Crystal record: Ge5S3Se2 (Imm2)

Ge5S3Se2 was derived from Pb5S3Se2 (Cm; itself made from PbS by substitution) by replacing Pb by Ge.

We optimised the atoms and lattice with plane-wave PBE in VASP, keeping the symmetry. For comparison we relaxed it with the machine-learned potential MACE-MPA-0.

Computing times, on virtual CPUs of a shared server
Method | k-points | One run
PBE (VASP) | 10×10×10 | 5.4 min on 12 CPUs
MACE-MPA-0 | n/a | under 1 s on 1 CPU
One run is the wall time to compute the 10-atom cell from scratch, at fixed geometry with those k-points, plus any analysis of its bands, orbitals and charges, which differs between methods.

A machine-learned potential finds that this structure, once disturbed, distorts and gains at least 13 meV per atom. The formation energy's elemental references include the S8 molecule.

{"space_group": "Imm2 (No. 44)", "abc_angstrom": [3.923, 19.615, 5.634], "angles": [90, 90, 90], "sites": [["S", "4d", 0, 0.0971, 0.5085], ["S", "2b", 0.5, 0, 0.0011], ["Se", "4d", 0, 0.2992, 0.4976], ["Ge", "4d", 0, 0.096, 0.9432], ["Ge", "4d", 0, 0.3024, 0.9639], ["Ge", "2b", 0.5, 0, 0.4505]]}

Method | Band gap (eV) | Formation energy (eV/atom) | Volume per atom (Å³) | Harmonic-mean hole mass (m_e)
PBE | 0.64 | −0.210 | 21.68 | 0.13
MACE-MPA-0 | n/a | −0.206 | 21.59 | n/a

In PBE the gap is indirect; the valence edge is mainly Se p, Ge s and S p.

At 0 K, MACE-MPA-0 finds it unstable, with imaginary vibration at the zone centre (down to 43i cm⁻¹).